Relaxed structures: HfZrSn2S8

Shear strain was applied to HfZrSn2S8 between [100] and [010]. The strain is the decrease of the right angle between them, in hundredths of a radian. Indices refer to the conventional cell of the ordered crystal (P2/m). Only the atoms relaxed in the strained cells.

HfZrSn2S8 (P2/m), relaxed in HSE06+D3 (VASP):
{"group": "P2/m", "cell": {"a": 6.37, "b": 3.632, "c": 12.14, "beta": 91.17}, "sites": [["Hf", "1a", 0, 0, 0], ["S", "2m", 0.3321, 0, 0.8814], ["S", "2m", 0.3335, 0, 0.3799], ["S", "2n", 0.1646, 0.5, 0.6195], ["S", "2n", 0.1649, 0.5, 0.1186], ["Sn", "1c", 0, 0, 0.5], ["Sn", "1e", 0.5, 0.5, 0], ["Zr", "1h", 0.5, 0.5, 0.5]]}

HfZrSn2S8 (P2/m), relaxed in rev-vdW-DF2 (VASP):
{"group": "P2/m", "cell": {"a": 6.419, "b": 3.65, "c": 11.68, "beta": 91.26}, "sites": [["Hf", "1a", 0, 0, 0], ["S", "2m", 0.328, 0, 0.8742], ["S", "2m", 0.3356, 0, 0.3737], ["S", "2n", 0.1628, 0.5, 0.1247], ["S", "2n", 0.1685, 0.5, 0.6268], ["Sn", "1c", 0, 0, 0.5], ["Sn", "1e", 0.5, 0.5, 0], ["Zr", "1h", 0.5, 0.5, 0.5]]}

HfZrSn2S8 (P2/m), relaxed in r2SCAN+D3(BJ) (VASP):
{"group": "P2/m", "cell": {"a": 6.384, "b": 3.642, "c": 11.84, "beta": 91.14}, "sites": [["Hf", "1a", 0, 0, 0], ["S", "2m", 0.3311, 0, 0.8777], ["S", "2m", 0.3332, 0, 0.3766], ["S", "2n", 0.1646, 0.5, 0.1216], ["S", "2n", 0.1651, 0.5, 0.6234], ["Sn", "1c", 0, 0, 0.5], ["Sn", "1e", 0.5, 0.5, 0], ["Zr", "1h", 0.5, 0.5, 0.5]]}

HfZrSn2S8 (P2/m), relaxed in SCAN+rVV10 (VASP):
{"group": "P2/m", "cell": {"a": 6.387, "b": 3.643, "c": 11.91, "beta": 91.32}, "sites": [["Hf", "1a", 0, 0, 0], ["S", "2m", 0.3301, 0, 0.8785], ["S", "2m", 0.3327, 0, 0.3772], ["S", "2n", 0.1645, 0.5, 0.1206], ["S", "2n", 0.1662, 0.5, 0.6227], ["Sn", "1c", 0, 0, 0.5], ["Sn", "1e", 0.5, 0.5, 0], ["Zr", "1h", 0.5, 0.5, 0.5]]}

HfZrSn2S8 (P2/m), +2.25% shear strain between [100] and [010], relaxed in HSE06+D3 (VASP):
{"group": "P-1", "cell": {"a": 3.633, "b": 6.37, "c": 12.137, "alpha": 88.78, "beta": 89.97, "gamma": 88.71}, "sites": [["Hf", "1a", 0, 0, 0], ["S", "2i", 0.0005, 0.6682, 0.8813], ["S", "2i", 0.0033, 0.3333, 0.6201], ["S", "2i", 0.4967, 0.1651, 0.8814], ["S", "2i", 0.4999, 0.8352, 0.6196], ["Sn", "1b", 0, 0, 0.5], ["Sn", "1e", 0.5, 0.5, 0], ["Zr", "1h", 0.5, 0.5, 0.5]]}

HfZrSn2S8 (P2/m), +2.25% shear strain between [100] and [010], relaxed in rev-vdW-DF2 (VASP):
{"group": "P-1", "cell": {"a": 3.651, "b": 6.419, "c": 11.68, "alpha": 88.75, "beta": 89.97, "gamma": 88.71}, "sites": [["Hf", "1a", 0, 0, 0], ["S", "2i", 0.0001, 0.3279, 0.1259], ["S", "2i", 0.0035, 0.3356, 0.6263], ["S", "2i", 0.4966, 0.1628, 0.8752], ["S", "2i", 0.4995, 0.1687, 0.3732], ["Sn", "1b", 0, 0, 0.5], ["Sn", "1e", 0.5, 0.5, 0], ["Zr", "1h", 0.5, 0.5, 0.5]]}

HfZrSn2S8 (P2/m), +2.25% shear strain between [100] and [010], relaxed in r2SCAN+D3(BJ) (VASP):
{"group": "P-1", "cell": {"a": 3.643, "b": 6.384, "c": 11.839, "alpha": 88.86, "beta": 89.97, "gamma": 88.71}, "sites": [["Hf", "1a", 0, 0, 0], ["S", "2i", 0.0002, 0.669, 0.8776], ["S", "2i", 0.0033, 0.3332, 0.6234], ["S", "2i", 0.4968, 0.1646, 0.8784], ["S", "2i", 0.4997, 0.1652, 0.3766], ["Sn", "1b", 0, 0, 0.5], ["Sn", "1e", 0.5, 0.5, 0], ["Zr", "1h", 0.5, 0.5, 0.5]]}

HfZrSn2S8 (P2/m), +2.25% shear strain between [100] and [010], relaxed in SCAN+rVV10 (VASP):
{"group": "P-1", "cell": {"a": 3.643, "b": 6.387, "c": 11.908, "alpha": 88.67, "beta": 89.97, "gamma": 88.71}, "sites": [["Hf", "1a", 0, 0, 0], ["S", "2i", 0.0003, 0.67, 0.8785], ["S", "2i", 0.0028, 0.3326, 0.6228], ["S", "2i", 0.4977, 0.1645, 0.8794], ["S", "2i", 0.4998, 0.1664, 0.3773], ["Sn", "1b", 0, 0, 0.5], ["Sn", "1e", 0.5, 0.5, 0], ["Zr", "1h", 0.5, 0.5, 0.5]]}

HfZrSn2S8 (P2/m), +4.5% shear strain between [100] and [010], relaxed in HSE06+D3 (VASP):
{"group": "P-1", "cell": {"a": 3.633, "b": 6.371, "c": 12.137, "alpha": 88.78, "beta": 89.95, "gamma": 87.42}, "sites": [["Hf", "1a", 0, 0, 0], ["S", "2i", 0.0011, 0.6684, 0.8813], ["S", "2i", 0.0065, 0.3333, 0.6201], ["S", "2i", 0.4935, 0.165, 0.8813], ["S", "2i", 0.4996, 0.8351, 0.6196], ["Sn", "1b", 0, 0, 0.5], ["Sn", "1e", 0.5, 0.5, 0], ["Zr", "1h", 0.5, 0.5, 0.5]]}

HfZrSn2S8 (P2/m), +4.5% shear strain between [100] and [010], relaxed in rev-vdW-DF2 (VASP):
{"group": "P-1", "cell": {"a": 3.651, "b": 6.42, "c": 11.68, "alpha": 88.75, "beta": 89.94, "gamma": 87.42}, "sites": [["Hf", "1a", 0, 0, 0], ["S", "2i", 0, 0.3274, 0.1259], ["S", "2i", 0.007, 0.3355, 0.6264], ["S", "2i", 0.4931, 0.1628, 0.8752], ["S", "2i", 0.4992, 0.1691, 0.3732], ["Sn", "1b", 0, 0, 0.5], ["Sn", "1e", 0.5, 0.5, 0], ["Zr", "1h", 0.5, 0.5, 0.5]]}

HfZrSn2S8 (P2/m), +4.5% shear strain between [100] and [010], relaxed in r2SCAN+D3(BJ) (VASP):
{"group": "P-1", "cell": {"a": 3.643, "b": 6.385, "c": 11.839, "alpha": 88.86, "beta": 89.95, "gamma": 87.42}, "sites": [["Hf", "1a", 0, 0, 0], ["S", "2i", 0.0004, 0.6692, 0.8776], ["S", "2i", 0.0066, 0.3332, 0.6234], ["S", "2i", 0.4936, 0.1646, 0.8784], ["S", "2i", 0.4993, 0.1654, 0.3765], ["Sn", "1b", 0, 0, 0.5], ["Sn", "1e", 0.5, 0.5, 0], ["Zr", "1h", 0.5, 0.5, 0.5]]}

HfZrSn2S8 (P2/m), +4.5% shear strain between [100] and [010], relaxed in SCAN+rVV10 (VASP):
{"group": "P-1", "cell": {"a": 3.643, "b": 6.388, "c": 11.908, "alpha": 88.67, "beta": 89.94, "gamma": 87.42}, "sites": [["Hf", "1a", 0, 0, 0], ["S", "2i", 0.0003, 0.6701, 0.8785], ["S", "2i", 0.006, 0.3326, 0.6229], ["S", "2i", 0.4943, 0.1642, 0.8793], ["S", "2i", 0.4993, 0.1666, 0.3773], ["Sn", "1b", 0, 0, 0.5], ["Sn", "1e", 0.5, 0.5, 0], ["Zr", "1h", 0.5, 0.5, 0.5]]}

HfZrSn2S8 (P2/m), +6.75% shear strain between [100] and [010], relaxed in HSE06+D3 (VASP):
{"group": "P-1", "cell": {"a": 3.634, "b": 6.373, "c": 12.137, "alpha": 88.78, "beta": 89.92, "gamma": 86.13}, "sites": [["Hf", "1a", 0, 0, 0], ["S", "2i", 0.0017, 0.6687, 0.8812], ["S", "2i", 0.0098, 0.3333, 0.6202], ["S", "2i", 0.4903, 0.165, 0.8813], ["S", "2i", 0.4995, 0.8347, 0.6197], ["Sn", "1b", 0, 0, 0.5], ["Sn", "1e", 0.5, 0.5, 0], ["Zr", "1h", 0.5, 0.5, 0.5]]}

HfZrSn2S8 (P2/m), +6.75% shear strain between [100] and [010], relaxed in rev-vdW-DF2 (VASP):
{"group": "P-1", "cell": {"a": 3.652, "b": 6.423, "c": 11.68, "alpha": 88.75, "beta": 89.92, "gamma": 86.13}, "sites": [["Hf", "1a", 0, 0, 0], ["S", "2i", 0, 0.3273, 0.126], ["S", "2i", 0.0104, 0.3356, 0.6264], ["S", "2i", 0.4897, 0.1628, 0.8752], ["S", "2i", 0.4988, 0.1692, 0.3731], ["Sn", "1b", 0, 0, 0.5], ["Sn", "1e", 0.5, 0.5, 0], ["Zr", "1h", 0.5, 0.5, 0.5]]}

HfZrSn2S8 (P2/m), +6.75% shear strain between [100] and [010], relaxed in r2SCAN+D3(BJ) (VASP):
{"group": "P-1", "cell": {"a": 3.644, "b": 6.387, "c": 11.839, "alpha": 88.86, "beta": 89.92, "gamma": 86.13}, "sites": [["Hf", "1a", 0, 0, 0], ["S", "2i", 0.0006, 0.6695, 0.8775], ["S", "2i", 0.0099, 0.3332, 0.6235], ["S", "2i", 0.4903, 0.1646, 0.8784], ["S", "2i", 0.499, 0.1657, 0.3765], ["Sn", "1b", 0, 0, 0.5], ["Sn", "1e", 0.5, 0.5, 0], ["Zr", "1h", 0.5, 0.5, 0.5]]}

HfZrSn2S8 (P2/m), +6.75% shear strain between [100] and [010], relaxed in SCAN+rVV10 (VASP):
{"group": "P-1", "cell": {"a": 3.645, "b": 6.39, "c": 11.908, "alpha": 88.67, "beta": 89.91, "gamma": 86.13}, "sites": [["Hf", "1a", 0, 0, 0], ["S", "2i", 0.0001, 0.6704, 0.8784], ["S", "2i", 0.0096, 0.3327, 0.6229], ["S", "2i", 0.4907, 0.1643, 0.8794], ["S", "2i", 0.4987, 0.167, 0.3772], ["Sn", "1b", 0, 0, 0.5], ["Sn", "1e", 0.5, 0.5, 0], ["Zr", "1h", 0.5, 0.5, 0.5]]}
